Relaxed structures: InGa3N4

Biaxial strain was applied to InGa3N4 in the (100) plane. Positive strain is tensile. Indices refer to the conventional cell of the ordered crystal (Cm). On the hexagonal axes of the simpler crystal in which Ga and In aren't told apart, (100) is of the type {0001}. The atoms and the rest of the lattice relaxed, so that the only stress is the imposed one.

InGa3N4 (Cm), -3% biaxial strain in the (100) plane, relaxed in PBEsol (ABINIT):
{"group": "Cm", "cell": {"a": 12.146, "b": 3.168, "c": 5.508, "beta": 116.64}, "sites": [["Ga", "2a", 0.0066, 0, 0.672], ["Ga", "2a", 0.2489, 0.5, 0.085], ["Ga", "2a", 0.4972, 0, 0.1656], ["In", "2a", 0.2554, 0, 0.5848], ["N", "2a", 0.1737, 0.5, 0.3223], ["N", "2a", 0.1856, 0, 0.8688], ["N", "2a", 0.4334, 0.5, 0.2711], ["N", "2a", 0.4494, 0, 0.7804]]}

InGa3N4 (Cm), -1.5% biaxial strain in the (100) plane, relaxed in PBEsol (ABINIT):
{"group": "Cm", "cell": {"a": 12.105, "b": 3.217, "c": 5.593, "beta": 117.22}, "sites": [["Ga", "2a", 0.0054, 0, 0.6718], ["Ga", "2a", 0.2487, 0.5, 0.0848], ["Ga", "2a", 0.4966, 0, 0.1638], ["In", "2a", 0.2529, 0, 0.583], ["N", "2a", 0.1752, 0.5, 0.3228], ["N", "2a", 0.1866, 0, 0.8709], ["N", "2a", 0.4351, 0.5, 0.2722], ["N", "2a", 0.4495, 0, 0.7804]]}

InGa3N4 (Cm), +1.5% biaxial strain in the (100) plane, relaxed in PBEsol (ABINIT):
{"group": "Cm", "cell": {"a": 12.025, "b": 3.315, "c": 5.764, "beta": 118.36}, "sites": [["Ga", "2a", 0.0034, 0, 0.6718], ["Ga", "2a", 0.2482, 0.5, 0.0845], ["Ga", "2a", 0.4955, 0, 0.1606], ["In", "2a", 0.2482, 0, 0.5793], ["N", "2a", 0.1782, 0.5, 0.3246], ["N", "2a", 0.1887, 0, 0.8742], ["N", "2a", 0.438, 0.5, 0.2743], ["N", "2a", 0.4499, 0, 0.7808]]}

InGa3N4 (Cm), +3% biaxial strain in the (100) plane, relaxed in PBEsol (ABINIT):
{"group": "Cm", "cell": {"a": 11.987, "b": 3.364, "c": 5.849, "beta": 118.93}, "sites": [["Ga", "2a", 0.0026, 0, 0.6719], ["Ga", "2a", 0.2479, 0.5, 0.0844], ["Ga", "2a", 0.4949, 0, 0.1591], ["In", "2a", 0.246, 0, 0.5773], ["N", "2a", 0.1796, 0.5, 0.3256], ["N", "2a", 0.1897, 0, 0.8755], ["N", "2a", 0.4392, 0.5, 0.2752], ["N", "2a", 0.4502, 0, 0.781]]}

InGa3N4 (Cm), +3% biaxial strain in the (100) plane, other dimensions held, relaxed in PBEsol (ABINIT):
{"group": "Cm", "cell": {"a": 12.145, "b": 3.364, "c": 5.849, "beta": 118.5}, "sites": [["Ga", "2a", 0.0033, 0, 0.6724], ["Ga", "2a", 0.2481, 0.5, 0.0846], ["Ga", "2a", 0.4958, 0, 0.1604], ["In", "2a", 0.2475, 0, 0.5786], ["N", "2a", 0.1788, 0.5, 0.3253], ["N", "2a", 0.1886, 0, 0.874], ["N", "2a", 0.4382, 0.5, 0.274], ["N", "2a", 0.4496, 0, 0.7807]]}
